Computed properties of Mg6Ir4ZnCdSi4 (Cm)

Mg6Ir4ZnCdSi4 was modelled from Mg3Ir2ZnSi2 (P3m1) by replacing 50% of the Zn by Cd in an ordered pattern.

The geometry is from r2SCAN (VASP, 450 eV cutoff) under symmetry constraints. Values from PBEsol (VASP) and the machine-learned potential MACE-MPA-0 follow a separate relaxation.

Computing times, on virtual CPUs of a shared Intel Xeon server
Method | k-points | One run
r2SCAN (VASP) | 8×8×8 | not given
r2SCAN (GPAW) | 8×8×8 | 62 min on 8 CPUs
PBEsol (VASP) | 8×8×8 | not given
MACE-MPA-0 | n/a | under 1 s on 1 CPU
One run is the wall time to compute the 16-atom cell from scratch, at fixed geometry with those k-points, plus any analysis of its bands, orbitals and charges, which differs between methods.

The density of states is a broadened average over interpolated bands, and can be 20% or more from the value at the Fermi level itself.

Method | Formation energy (eV/atom) | Volume per atom (Å³) | Bulk modulus (GPa) | Density of states within 0.4 eV of E_F (states/eV per atom)
r2SCAN | −0.599 | 16.40 | n/a | 0.21
PBEsol | −0.550 | 16.28 | n/a | 0.23
MACE-MPA-0 | −0.496 | 16.58 | 125 | n/a

It has no band gap in r2SCAN.

At 0 K, MACE-MPA-0 finds no imaginary vibration in a supercell of 32 atoms. Its r2SCAN energy of mixing from Mg3Ir2ZnSi2 and Mg3Ir2CdSi2 in the P3m1 structure is +4 meV/atom.

The crystal is monoclinic (Cm). Its primitive cell in POSCAR format:
Mg6Ir4ZnCdSi4
1.0
-4.1572 0 0
0 7.194 0.0043
2.0786 -3.6021 -8.7778
Mg Si Cd Zn Ir
6 4 1 1 4
Direct
0.9968 0.0106 0.9936
0.4986 0.4839 0.9972
0.8264 0.8258 0.6528
0.3277 0.3285 0.6554
0.7422 0.077 0.4844
0.2424 0.5742 0.4847
0.4069 0.0734 0.8138
0.9101 0.5783 0.8202
0.1613 0.8258 0.3225
0.6587 0.3263 0.3175
0.5703 0.9004 0.1406
0.0797 0.4161 0.1595
0.6612 0.6585 0.3223
0.1617 0.164 0.3234
0.9108 0.245 0.8215
0.4081 0.7417 0.8161